Relaxed structures: InGaSTe

One point defect at a time was put into a sheet of InGaSTe: Te-on-S antisite; Te vacancy. The perfect cell has 36 atoms. Its lattice was held, and the atoms relaxed.

A sheet of InGaSTe, relaxed in HSE06:
36
Lattice="12.0148 0 0 -6.0074 10.4051 0 0 0 18.0893" pbc="T T F"
Te 0 2.312 6.538
Te 4.005 2.312 6.538
Te 8.01 2.312 6.538
Te -2.002 5.781 6.538
Te 2.002 5.781 6.538
Te 6.007 5.781 6.538
Te -4.005 9.249 6.538
Te 0 9.249 6.538
Te 4.005 9.249 6.538
Ga 0 0 7.834
Ga 4.005 0 7.834
Ga 8.01 0 7.834
Ga -2.002 3.468 7.834
Ga 2.002 3.468 7.834
Ga 6.007 3.468 7.834
Ga -4.005 6.937 7.834
Ga 0 6.937 7.834
Ga 4.005 6.937 7.834
In 0 0 10.461
In 4.005 0 10.461
In 8.01 0 10.461
In -2.002 3.468 10.461
In 2.002 3.468 10.461
In 6.007 3.468 10.461
In -4.005 6.937 10.461
In 0 6.937 10.461
In 4.005 6.937 10.461
S 2.002 1.156 11.535
S 6.007 1.156 11.535
S 10.012 1.156 11.535
S 0 4.625 11.535
S 4.005 4.625 11.535
S 8.01 4.625 11.535
S -2.002 8.093 11.535
S 2.002 8.093 11.535
S 6.007 8.093 11.535

A sheet of InGaSTe, relaxed in PBEsol:
36
Lattice="11.9011 0 0 -5.9505 10.3066 0 0 0 18.0893" pbc="T T F"
Te 0 2.29 6.53
Te 3.967 2.29 6.53
Te 7.934 2.29 6.53
Te -1.984 5.726 6.53
Te 1.984 5.726 6.53
Te 5.951 5.726 6.53
Te -3.967 9.161 6.53
Te 0 9.161 6.53
Te 3.967 9.161 6.53
Ga 0 0 7.842
Ga 3.967 0 7.842
Ga 7.934 0 7.842
Ga -1.984 3.436 7.842
Ga 1.984 3.436 7.842
Ga 5.951 3.436 7.842
Ga -3.967 6.871 7.842
Ga 0 6.871 7.842
Ga 3.967 6.871 7.842
In 0 0 10.445
In 3.967 0 10.445
In 7.934 0 10.445
In -1.984 3.436 10.445
In 1.984 3.436 10.445
In 5.951 3.436 10.445
In -3.967 6.871 10.445
In 0 6.871 10.445
In 3.967 6.871 10.445
S 1.984 1.145 11.552
S 5.951 1.145 11.552
S 9.918 1.145 11.552
S 0 4.581 11.552
S 3.967 4.581 11.552
S 7.934 4.581 11.552
S -1.984 8.016 11.552
S 1.984 8.016 11.552
S 5.951 8.016 11.552

A sheet of InGaSTe, relaxed in r2SCAN:
36
Lattice="12.0128 0 0 -6.0064 10.4034 0 0 0 18.0893" pbc="T T F"
Te 0 2.312 6.54
Te 4.004 2.312 6.54
Te 8.009 2.312 6.54
Te -2.002 5.78 6.54
Te 2.002 5.78 6.54
Te 6.006 5.78 6.54
Te -4.004 9.247 6.54
Te 0 9.247 6.54
Te 4.004 9.247 6.54
Ga 0 0 7.835
Ga 4.004 0 7.835
Ga 8.009 0 7.835
Ga -2.002 3.468 7.835
Ga 2.002 3.468 7.835
Ga 6.006 3.468 7.835
Ga -4.004 6.936 7.835
Ga 0 6.936 7.835
Ga 4.004 6.936 7.835
In 0 0 10.453
In 4.004 0 10.453
In 8.009 0 10.453
In -2.002 3.468 10.453
In 2.002 3.468 10.453
In 6.006 3.468 10.453
In -4.004 6.936 10.453
In 0 6.936 10.453
In 4.004 6.936 10.453
S 2.002 1.156 11.54
S 6.006 1.156 11.54
S 10.011 1.156 11.54
S 0 4.624 11.54
S 4.004 4.624 11.54
S 8.009 4.624 11.54
S -2.002 8.092 11.54
S 2.002 8.092 11.54
S 6.006 8.092 11.54

A neutral Te-on-S antisite in a sheet of InGaSTe, 36-atom cell, relaxed in HSE06:
36
Lattice="12.0148 0 0 -6.0074 10.4051 0 0 0 18.0893" pbc="T T F"
Te 8.01 2.317 6.517
Te -2.007 5.778 6.517
Te 2.002 5.771 6.502
Te 6.011 5.778 6.517
Te -0.009 9.254 6.502
Te 4.014 9.254 6.502
Te 0.006 2.309 6.558
Te 3.999 2.309 6.558
Te -4.005 9.256 6.558
Ga 2.002 3.482 7.849
Ga 6.014 3.472 7.824
Ga 10.006 3.472 7.824
Ga 0.005 6.94 7.793
Ga 4 6.94 7.793
Ga 8.01 6.93 7.824
Ga -1.991 10.398 7.849
Ga 2.002 10.399 7.793
Ga 5.996 10.398 7.849
In 6.016 3.473 10.45
In 10.004 3.473 10.45
In 0.004 6.939 10.416
In 4.001 6.939 10.416
In 8.01 6.927 10.45
In 2.002 10.401 10.416
In 2.002 3.542 10.477
In -1.939 10.368 10.477
In 5.944 10.368 10.477
S 6.054 1.159 11.525
S 9.966 1.159 11.525
S 8.01 4.625 11.538
S -0.025 4.663 11.525
S 4.03 4.663 11.525
S -1.981 8.052 11.525
S 2.002 8.093 11.497
S 5.986 8.052 11.525
Te 2.002 1.156 11.987

A neutral Te-on-S antisite in a sheet of InGaSTe, 36-atom cell, relaxed in PBEsol:
36
Lattice="11.9011 0 0 -5.9505 10.3066 0 0 0 18.0893" pbc="T T F"
Te 7.934 2.296 6.51
Te -1.988 5.723 6.51
Te 1.984 5.716 6.492
Te 5.955 5.723 6.51
Te -0.009 9.167 6.492
Te 3.976 9.167 6.492
Te 0.006 2.287 6.551
Te 3.961 2.287 6.551
Te -3.967 9.169 6.551
Ga 5.957 3.439 7.833
Ga 9.912 3.439 7.833
Ga 0.006 6.875 7.8
Ga 3.961 6.875 7.8
Ga 7.934 6.864 7.833
Ga 1.984 10.3 7.8
Ga 1.984 3.451 7.856
Ga -1.97 10.299 7.856
Ga 5.937 10.299 7.856
In 5.959 3.44 10.436
In 9.909 3.44 10.436
In 0.004 6.874 10.4
In 3.963 6.874 10.4
In 7.934 6.862 10.436
In 1.984 10.302 10.4
In 1.984 3.509 10.459
In -1.92 10.27 10.459
In 5.887 10.27 10.459
S 5.997 1.147 11.542
S 9.871 1.147 11.542
S -0.025 4.62 11.542
S 3.992 4.62 11.542
S -1.962 7.975 11.542
S 1.984 8.016 11.515
S 5.929 7.975 11.542
S 7.934 4.581 11.555
Te 1.984 1.145 11.988

A neutral Te-on-S antisite in a sheet of InGaSTe, 36-atom cell, relaxed in r2SCAN:
36
Lattice="12.0128 0 0 -6.0064 10.4034 0 0 0 18.0893" pbc="T T F"
Te 8.009 2.317 6.519
Te -2.006 5.777 6.519
Te 2.002 5.769 6.502
Te 6.011 5.777 6.519
Te -0.009 9.253 6.502
Te 4.013 9.253 6.502
Te 0.006 2.309 6.561
Te 3.998 2.309 6.561
Te -4.004 9.254 6.561
Ga 6.013 3.471 7.826
Ga 10.004 3.471 7.826
Ga 0.006 6.939 7.793
Ga 3.999 6.939 7.793
Ga 8.009 6.928 7.826
Ga 2.002 10.397 7.793
Ga 2.002 3.482 7.851
Ga -1.99 10.396 7.851
Ga 5.994 10.396 7.851
In 6.016 3.473 10.443
In 10.001 3.473 10.443
In 0.004 6.938 10.406
In 4 6.938 10.406
In 8.009 6.925 10.443
In 2.002 10.398 10.406
In 2.002 3.541 10.47
In -1.939 10.367 10.47
In 5.943 10.367 10.47
S 6.054 1.158 11.529
S 9.963 1.158 11.529
S 8.009 4.624 11.544
S -0.026 4.664 11.529
S 4.03 4.664 11.529
S -1.98 8.049 11.529
S 5.984 8.049 11.529
S 2.002 8.092 11.502
Te 2.002 1.156 11.992

A neutral Te vacancy in a sheet of InGaSTe, 36-atom cell, relaxed in HSE06:
35
Lattice="12.0148 0 0 -6.0074 10.4051 0 0 0 18.0893" pbc="T T F"
Te 6.007 5.781 6.482
Te 3.874 2.314 6.581
Te 8.141 2.314 6.581
Te -1.939 5.666 6.581
Te 1.939 5.666 6.581
Te 0 9.249 6.552
Te -4.072 9.362 6.581
Te 4.072 9.362 6.581
Ga 4.002 0.002 7.845
Ga 8.013 0.002 7.845
Ga 6.007 3.471 7.781
Ga 0 6.933 7.845
Ga 4.007 6.935 7.781
Ga 8.008 6.935 7.781
Ga 0 0.408 7.85
Ga -1.649 3.264 7.85
Ga 1.649 3.264 7.85
In 6.007 3.441 10.403
In -3.981 6.951 10.403
In 3.981 6.951 10.403
In 4.005 0 10.473
In 8.01 0 10.473
In 0 0.08 10.499
In -1.933 3.428 10.499
In 1.933 3.428 10.499
In 0 6.937 10.473
S 3.986 4.614 11.429
S 8.029 4.614 11.429
S 6.007 8.114 11.429
S 6.007 1.166 11.54
S -2.011 8.088 11.54
S 2.011 8.088 11.54
S 2.026 1.142 11.617
S 9.989 1.142 11.617
S 0 4.652 11.617

A neutral Te vacancy in a sheet of InGaSTe, 36-atom cell, relaxed in PBEsol:
35
Lattice="11.9011 0 0 -5.9505 10.3066 0 0 0 18.0893" pbc="T T F"
Te 5.951 5.726 6.483
Te 0 9.161 6.544
Te 3.819 2.296 6.589
Te 8.082 2.296 6.589
Te -1.914 5.595 6.589
Te 1.914 5.595 6.589
Te -4.046 9.287 6.589
Te 4.046 9.287 6.589
Ga 0 0.486 7.842
Ga -1.563 3.193 7.842
Ga 1.563 3.193 7.842
Ga 5.951 3.433 7.787
Ga -3.965 6.872 7.787
Ga 3.965 6.872 7.787
Ga 3.967 0 7.86
Ga 7.935 0 7.86
Ga 0 6.871 7.86
In 5.951 3.395 10.382
In -3.932 6.892 10.382
In 3.932 6.892 10.382
In 3.969 -0.001 10.464
In 7.932 -0.001 10.464
In 0 0.103 10.467
In -1.894 3.384 10.467
In 1.894 3.384 10.467
In 0 6.873 10.464
S 3.935 4.562 11.413
S 7.966 4.562 11.413
S 5.951 8.053 11.413
S 2.01 1.13 11.638
S 9.891 1.13 11.638
S 5.951 1.155 11.569
S 0 4.611 11.638
S -1.992 8.011 11.569
S 1.992 8.011 11.569

A neutral Te vacancy in a sheet of InGaSTe, 36-atom cell, relaxed in r2SCAN:
35
Lattice="12.0128 0 0 -6.0064 10.4034 0 0 0 18.0893" pbc="T T F"
Te 6.006 5.78 6.49
Te 3.874 2.314 6.586
Te 8.139 2.314 6.586
Te -1.939 5.666 6.586
Te 1.939 5.666 6.586
Te 0 9.247 6.552
Te -4.071 9.359 6.586
Te 4.071 9.359 6.586
Ga 4.002 0.001 7.846
Ga 8.011 0.001 7.846
Ga 0 0.419 7.846
Ga -1.64 3.258 7.846
Ga 1.64 3.258 7.846
Ga 6.006 3.47 7.787
Ga 0 6.933 7.846
Ga 4.006 6.934 7.787
Ga 8.007 6.934 7.787
In 6.006 3.437 10.398
In -3.977 6.951 10.398
In 3.977 6.951 10.398
In 4.005 0 10.465
In 8.008 0 10.465
In 0 0.082 10.484
In -1.931 3.427 10.484
In 1.931 3.427 10.484
In 0 6.937 10.465
S 3.983 4.611 11.43
S 8.03 4.611 11.43
S 6.006 8.116 11.43
S 6.006 1.165 11.549
S -2.01 8.087 11.549
S 2.01 8.087 11.549
S 2.026 1.142 11.618
S 9.987 1.142 11.618
S 0 4.651 11.618
